Monoclinic NbMo2WS3Se5 from first principles

This crystal was derived from NbW3S3Se5 (Pm; itself made from WSe2 by substitution) by replacing 66.7% of the W by Mo in an ordered pattern.

Method
The geometry is from PBE+D3(BJ) (VASP, 450 eV cutoff) under symmetry constraints.

Computing times, on virtual CPUs of a shared server
Method | k-points | One run
PBE+D3(BJ) (VASP) | 6×10×3 | 2.9 min on 4 CPUs
r2SCAN+rVV10 (VASP) | 6×10×3 | 4.5 min on 6 CPUs
One run is the wall time to compute the 12-atom cell from scratch, at fixed geometry with those k-points, plus any analysis of its bands, orbitals and charges, which differs between methods.

The density of states is a broadened average over interpolated bands, and can be 20% or more from the value at the Fermi level itself. The orbitals' densities at the program's own Fermi level add up to more than the PBE+D3(BJ) density of states. Two such values in three are over 10% too low, and some by half. The formation energy's elemental references include the S8 molecule.

Structure
The crystal is monoclinic (Pm). Its primitive cell in extended XYZ format, in Å:
12
Lattice="5.6593 0 0.0007 0 3.2672 0 -0.1145 0 12.4235" pbc="T T T"
S 1.797 1.634 7.717
S 3.767 1.634 4.663
S 3.773 1.634 1.588
Se 1.797 1.634 11.013
Se 0.939 0 4.801
Se 0.933 0 1.455
Se 4.587 0 10.945
Se 4.583 0 7.583
Nb 0.873 0 9.261
Mo 1.911 1.634 3.125
Mo 3.631 1.634 9.265
W 4.678 0 3.129

Properties
Method | Formation energy (eV/atom) | Volume per atom (Å³) | Density of states within 0.4 eV of E_F (states/eV per atom)
PBE+D3(BJ) | −0.814 | 19.14 | 0.26

It has no band gap in PBE+D3(BJ), and the states at the Fermi level are mainly Mo d, Nb d and Se p. The tight-binding model GFN1-xTB has no result, as it relaxes the crystal to another structure.

Stability
Its PBE+D3(BJ) energy of mixing from NbW3S3Se5 and NbMo3S3Se5 in the Pm structure is −4 meV/atom.